Relaxed structures: Co2Ag3Cu

Hydrostatic pressure was applied to Co2Ag3Cu. The atoms and the lattice relaxed at each pressure.

Co2Ag3Cu (P2/m), at 1.5 GPa, spin-polarized, relaxed in PBEsol (VASP):
{"group": "P2/m", "cell": {"a": 4.738, "b": 2.647, "c": 6.588, "beta": 93.29}, "sites": [["Ag", "1e", 0.5, 0.5, 0], ["Ag", "2m", 0.3307, 0, 0.3352], ["Co", "2n", 0.1458, 0.5, 0.6588], ["Cu", "1a", 0, 0, 0]]}

Co2Ag3Cu (P2/m), at 3 GPa, spin-polarized, relaxed in PBEsol (VASP):
{"group": "P2/m", "cell": {"a": 4.72, "b": 2.639, "c": 6.564, "beta": 93.05}, "sites": [["Ag", "1e", 0.5, 0.5, 0], ["Ag", "2m", 0.3301, 0, 0.3357], ["Co", "2n", 0.1468, 0.5, 0.66], ["Cu", "1a", 0, 0, 0]]}

Co2Ag3Cu (P2/m), at 4.5 GPa, spin-polarized, relaxed in PBEsol (VASP):
{"group": "P2/m", "cell": {"a": 4.703, "b": 2.632, "c": 6.543, "beta": 92.83}, "sites": [["Ag", "1e", 0.5, 0.5, 0], ["Ag", "2m", 0.3296, 0, 0.3361], ["Co", "2n", 0.1476, 0.5, 0.6612], ["Cu", "1a", 0, 0, 0]]}
